Relaxed structures: ZrTaNb2N4

One point defect at a time was put into ZrTaNb2N4: Zr vacancy; Zr-on-Nb antisite; H interstitial. The perfect cell has 32 atoms. Its lattice was held, and the atoms relaxed.

ZrTaNb2N4 (P-6m2), relaxed in r2SCAN (VASP):
{"group": "P-6m2", "cell": {"a": 3.008, "c": 11.18}, "sites": [["N", "2i", "2/3", "1/3", 0.1231], ["N", "2i", "2/3", "1/3", 0.3686], ["Nb", "2h", "1/3", "2/3", 0.2499], ["Ta", "1a", 0, 0, 0], ["Zr", "1b", 0, 0, 0.5]]}

A neutral Zr vacancy in ZrTaNb2N4 (P-6m2), 32-atom cell, relaxed in r2SCAN (VASP):
{"group": "P-6m2", "cell": {"a": 6.016, "c": 11.18}, "sites": [["N", "2g", 0, 0, 0.1243], ["N", "2g", 0, 0, 0.3736], ["N", "6n", 0.0089, 0.5044, 0.3684], ["N", "6n", 0.5011, 0.0023, 0.1234], ["Nb", "2h", "1/3", "2/3", 0.2475], ["Nb", "6n", 0.3354, 0.1677, 0.2543], ["Ta", "1e", "2/3", "1/3", 0], ["Ta", "3j", 0.1658, 0.3316, 0], ["Zr", "3k", 0.1719, 0.3437, 0.5]]}

A neutral Zr vacancy in ZrTaNb2N4 (P-6m2), 32-atom cell, relaxed in PBEsol (Quantum ESPRESSO):
{"group": "P-6m2", "cell": {"a": 5.986, "c": 11.045}, "sites": [["N", "2h", "1/3", "2/3", 0.1244], ["N", "2h", "1/3", "2/3", 0.3729], ["N", "6n", 0.331, 0.1655, 0.1233], ["N", "6n", 0.341, 0.1705, 0.3682], ["Nb", "2i", "2/3", "1/3", 0.2472], ["Nb", "6n", 0.1657, 0.3313, 0.254], ["Ta", "1a", 0, 0, 0], ["Ta", "3j", 0.0014, 0.5007, 0], ["Zr", "3k", 0.5047, 0.0094, 0.5]]}

A neutral Zr-on-Nb antisite in ZrTaNb2N4 (P-6m2), 32-atom cell, relaxed in r2SCAN (VASP):
{"group": "P3m1", "cell": {"a": 6.016, "c": 11.18}, "sites": [["N", "1c", "2/3", "1/3", 0.1232], ["N", "1c", "2/3", "1/3", 0.3696], ["N", "1c", "2/3", "1/3", 0.6312], ["N", "1c", "2/3", "1/3", 0.8767], ["N", "3d", 0.1663, 0.3325, 0.8764], ["N", "3d", 0.1664, 0.3329, 0.6315], ["N", "3d", 0.1688, 0.3375, 0.3711], ["N", "3d", 0.1698, 0.3397, 0.1209], ["Nb", "1a", 0, 0, 0.7502], ["Nb", "3d", 0.5001, 0.0001, 0.75], ["Nb", "3d", 0.5004, 0.0008, 0.2509], ["Ta", "1b", "1/3", "2/3", 0.9994], ["Ta", "3d", 0.3337, 0.1669, 0.0003], ["Zr", "1a", 0, 0, 0.2488], ["Zr", "1b", "1/3", "2/3", 0.4995], ["Zr", "3d", 0.3331, 0.1666, 0.4995]]}

A neutral Zr-on-Nb antisite in ZrTaNb2N4 (P-6m2), 32-atom cell, relaxed in PBEsol (Quantum ESPRESSO):
{"group": "P3m1", "cell": {"a": 5.986, "c": 11.045}, "sites": [["N", "1c", "2/3", "1/3", 0.1232], ["N", "1c", "2/3", "1/3", 0.3694], ["N", "1c", "2/3", "1/3", 0.6313], ["N", "1c", "2/3", "1/3", 0.8768], ["N", "3d", 0.1662, 0.3323, 0.8764], ["N", "3d", 0.1664, 0.3328, 0.6316], ["N", "3d", 0.1689, 0.3377, 0.3709], ["N", "3d", 0.17, 0.3399, 0.1209], ["Nb", "1a", 0, 0, 0.7503], ["Nb", "3d", 0.5001, 0.0002, 0.7501], ["Nb", "3d", 0.5001, 0.0003, 0.2508], ["Ta", "1b", "1/3", "2/3", 0.9991], ["Ta", "3d", 0.3337, 0.1668, 0.0003], ["Zr", "1a", 0, 0, 0.2487], ["Zr", "1b", "1/3", "2/3", 0.4998], ["Zr", "3d", 0.3332, 0.1666, 0.4995]]}

A neutral H interstitial in ZrTaNb2N4 (P-6m2), 32-atom cell, relaxed in r2SCAN (VASP):
{"group": "P-6m2", "cell": {"a": 6.016, "c": 11.18}, "sites": [["H", "1b", 0, 0, 0.5], ["N", "2i", "2/3", "1/3", 0.1228], ["N", "2i", "2/3", "1/3", 0.3688], ["N", "6n", 0.1665, 0.333, 0.1226], ["N", "6n", 0.1676, 0.3352, 0.3673], ["Nb", "2g", 0, 0, 0.2486], ["Nb", "6n", 0.0018, 0.5009, 0.2489], ["Ta", "1c", "1/3", "2/3", 0], ["Ta", "3j", 0.3333, 0.1667, 0], ["Zr", "1d", "1/3", "2/3", 0.5], ["Zr", "3k", 0.3389, 0.1695, 0.5]]}

A neutral H interstitial in ZrTaNb2N4 (P-6m2), 32-atom cell, relaxed in PBEsol (Quantum ESPRESSO):
{"group": "P-6m2", "cell": {"a": 5.986, "c": 11.045}, "sites": [["H", "1b", 0, 0, 0.5], ["N", "2i", "2/3", "1/3", 0.1228], ["N", "2i", "2/3", "1/3", 0.3683], ["N", "6n", 0.1665, 0.333, 0.1226], ["N", "6n", 0.1675, 0.335, 0.3676], ["Nb", "2g", 0, 0, 0.2485], ["Nb", "6n", 0.0014, 0.5007, 0.2487], ["Ta", "1c", "1/3", "2/3", 0], ["Ta", "3j", 0.3334, 0.1667, 0], ["Zr", "1d", "1/3", "2/3", 0.5], ["Zr", "3k", 0.3389, 0.1695, 0.5]]}
